NbWO5 (Pmc21)

NbWO5 was built from TiWO5 (Pmc21; itself made from Ta2O5 by substitution) by replacing Ti by Nb.

The geometry is from PBE (VASP, 520 eV cutoff) under symmetry constraints.

Computing times, on virtual CPUs of a shared server
Method | k-points | Work | Runs | Total CPU time
PBE (VASP) | 9×6×3 | 4 cells of 14 atoms, relaxed | 32 | 2.5 h
This crystal was computed as one of a series. A total includes any relaxation, mostly from another method's geometry, and further runs for band edges, spin states, other properties or references, whose cells and meshes can differ.

The density of states is a broadened average over interpolated bands, and can be 20% or more from the value at the Fermi level itself.

Method | Formation energy (eV/atom) | Volume per atom (Å³) | Density of states within 0.4 eV of E_F (states/eV per atom)
PBE | −2.295 | 17.91 | 0.29

It has no band gap in PBE, and the states at the Fermi level are mainly W d and Nb d. The machine-learned potential PET-OMat-S has no result, as its relaxation didn't settle in 90 steps.

The crystal is orthorhombic, Pmc21 (No. 26), with a = 3.623 Å, b = 5.752 Å, c = 12.028 Å. Its sites are O 2a (0, 0.008, 0.3788), 2a (0, 0.497, 0.1192), 2b (1/2, 0.141, 0.7349), 2b (1/2, 0.353, 0.2716), 2b (1/2, 0.238, 0.4998); Nb 2b (1/2, 0.609, 0.1403); W 2b (1/2, 0.100, 0.3555).